Relaxed structures: GeSi7

In strained GeSi7, one Ge atom in 4 was replaced by Ga or As. All runs used one cell of 32 atoms, in which the atoms and the lattice normal to the strained plane relaxed.

Ga substituting for Ge in GeSi7 (R3m), under +1% of biaxial strain in the (0001) plane ({111} on the underlying cubic axes), 1 in 4, relaxed in LDA (GPAW):
{"group": "R3m", "cell": {"a": 7.768, "c": 37.618}, "sites": [["Ga", "3a", 0, 0, 0.876], ["Ge", "9b", 0.1676, 0.3351, 0.2083], ["Si", "3a", 0, 0, 0.1243], ["Si", "3a", 0, 0, 0.1865], ["Si", "3a", 0, 0, 0.3749], ["Si", "3a", 0, 0, 0.4368], ["Si", "3a", 0, 0, 0.6254], ["Si", "3a", 0, 0, 0.6879], ["Si", "3a", 0, 0, 0.9391], ["Si", "9b", 0.0002, 0.5001, 0.4373], ["Si", "9b", 0.0005, 0.5002, 0.9387], ["Si", "9b", 0.0009, 0.5004, 0.6258], ["Si", "9b", 0.0016, 0.5008, 0.1242], ["Si", "9b", 0.1668, 0.3336, 0.7082], ["Si", "9b", 0.1672, 0.3344, 0.0213], ["Si", "9b", 0.1674, 0.3349, 0.5194]]}

As substituting for Ge in GeSi7 (R3m), under +1% of biaxial strain in the (0001) plane ({111} on the underlying cubic axes), 1 in 4, relaxed in LDA (GPAW):
{"group": "R3m", "cell": {"a": 7.768, "c": 37.249}, "sites": [["As", "3a", 0, 0, 0.8746], ["Ge", "9b", 0.0032, 0.5016, 0.8754], ["Si", "3a", 0, 0, 0.1238], ["Si", "3a", 0, 0, 0.1863], ["Si", "3a", 0, 0, 0.3745], ["Si", "3a", 0, 0, 0.4378], ["Si", "3a", 0, 0, 0.6256], ["Si", "3a", 0, 0, 0.6882], ["Si", "3a", 0, 0, 0.9397], ["Si", "9b", 0.0002, 0.5001, 0.3745], ["Si", "9b", 0.001, 0.5005, 0.6881], ["Si", "9b", 0.0069, 0.5035, 0.1863], ["Si", "9b", 0.1669, 0.3338, 0.7706], ["Si", "9b", 0.1669, 0.3338, 0.2726], ["Si", "9b", 0.1672, 0.3344, 0.9586], ["Si", "9b", 0.1674, 0.3348, 0.4571]]}
